Relaxed structures: Ni2OSI2

Shear strain was applied to Ni2OSI2 between [010] and [001]. The strain is the decrease of the right angle between them, in hundredths of a radian. Indices refer to the conventional cell of the ordered crystal (Pmm2). Only the atoms relaxed in the strained cells.

Ni2OSI2 (Pmm2), relaxed in rev-vdW-DF2 (VASP):
{"group": "Pmm2", "cell": {"a": 3.555, "b": 4.009, "c": 8.846}, "sites": [["I", "1a", 0, 0, 0.6995], ["I", "1d", 0.5, 0.5, 0.3705], ["Ni", "1b", 0, 0.5, 0.9803], ["Ni", "1c", 0.5, 0, 0.9203], ["O", "1d", 0.5, 0.5, 0.935], ["S", "1a", 0, 0, 0.0944]]}

Ni2OSI2 (Pmm2), relaxed in LDA (SIESTA) (doubtful: it relaxed to a cell whose proportions differ from the given one's by over 8%):
{"group": "Pmm2", "cell": {"a": 3.601, "b": 3.835, "c": 8.124}, "sites": [["I", "1a", 0, 0, 0.69], ["I", "1d", 0.5, 0.5, 0.3697], ["Ni", "1b", 0, 0.5, 0.9689], ["Ni", "1c", 0.5, 0, 0.9293], ["O", "1d", 0.5, 0.5, 0.9295], ["S", "1a", 0, 0, 0.1127]]}

Ni2OSI2 (Pmm2), +1.2% shear strain between [010] and [001], relaxed in rev-vdW-DF2 (VASP):
{"group": "Pm", "cell": {"a": 4.009, "b": 3.555, "c": 8.854, "beta": 90.69}, "sites": [["I", "1a", 0.0062, 0, 0.3004], ["I", "1b", 0.4991, 0.5, 0.6297], ["Ni", "1a", 0.4989, 0, 0.0196], ["Ni", "1b", 0.0002, 0.5, 0.0797], ["O", "1b", 0.4998, 0.5, 0.0649], ["S", "1a", 0.9958, 0, 0.9057]]}

Ni2OSI2 (Pmm2), +1.2% shear strain between [010] and [001], relaxed in LDA (SIESTA) (doubtful: it relaxed to a cell whose proportions differ from the given one's by over 8%):
{"group": "Pm", "cell": {"a": 3.836, "b": 3.6, "c": 8.13, "beta": 90.69}, "sites": [["I", "1a", 0.0065, 0, 0.3099], ["I", "1b", 0.4989, 0.5, 0.6305], ["Ni", "1a", 0.4995, 0, 0.031], ["Ni", "1b", 0.9999, 0.5, 0.0707], ["O", "1b", 0.5, 0.5, 0.0705], ["S", "1a", 0.9953, 0, 0.8874]]}

Ni2OSI2 (Pmm2), +2.4% shear strain between [010] and [001], relaxed in rev-vdW-DF2 (VASP):
{"group": "Pm", "cell": {"a": 4.009, "b": 3.555, "c": 8.854, "beta": 91.38}, "sites": [["I", "1a", 0.0123, 0, 0.3005], ["I", "1b", 0.4979, 0.5, 0.6296], ["Ni", "1a", 0.498, 0, 0.0196], ["Ni", "1b", 0.0004, 0.5, 0.0798], ["O", "1b", 0.4996, 0.5, 0.0649], ["S", "1a", 0.9917, 0, 0.9057]]}

Ni2OSI2 (Pmm2), +2.4% shear strain between [010] and [001], relaxed in LDA (SIESTA) (doubtful: it relaxed to a cell whose proportions differ from the given one's by over 8%):
{"group": "Pm", "cell": {"a": 3.836, "b": 3.6, "c": 8.131, "beta": 91.38}, "sites": [["I", "1a", 0.013, 0, 0.3099], ["I", "1b", 0.4991, 0.5, 0.6304], ["Ni", "1a", 0.4986, 0, 0.0311], ["Ni", "1b", 0.9996, 0.5, 0.0707], ["O", "1b", 0.4996, 0.5, 0.0706], ["S", "1a", 0.9901, 0, 0.8874]]}

Ni2OSI2 (Pmm2), +3.6% shear strain between [010] and [001], relaxed in rev-vdW-DF2 (VASP):
{"group": "Pm", "cell": {"a": 4.009, "b": 3.555, "c": 8.855, "beta": 92.06}, "sites": [["I", "1a", 0.0186, 0, 0.3005], ["I", "1b", 0.4965, 0.5, 0.6295], ["Ni", "1a", 0.4971, 0, 0.0196], ["Ni", "1b", 0.0007, 0.5, 0.0798], ["O", "1b", 0.4995, 0.5, 0.0649], ["S", "1a", 0.9877, 0, 0.9057]]}

Ni2OSI2 (Pmm2), +3.6% shear strain between [010] and [001], relaxed in LDA (SIESTA) (doubtful: it relaxed to a cell whose proportions differ from the given one's by over 8%):
{"group": "Pm", "cell": {"a": 3.836, "b": 3.6, "c": 8.131, "beta": 92.06}, "sites": [["I", "1a", 0.0192, 0, 0.3101], ["I", "1b", 0.4999, 0.5, 0.6301], ["Ni", "1a", 0.4977, 0, 0.031], ["Ni", "1b", 0.9993, 0.5, 0.0708], ["O", "1b", 0.4991, 0.5, 0.0706], ["S", "1a", 0.9849, 0, 0.8874]]}
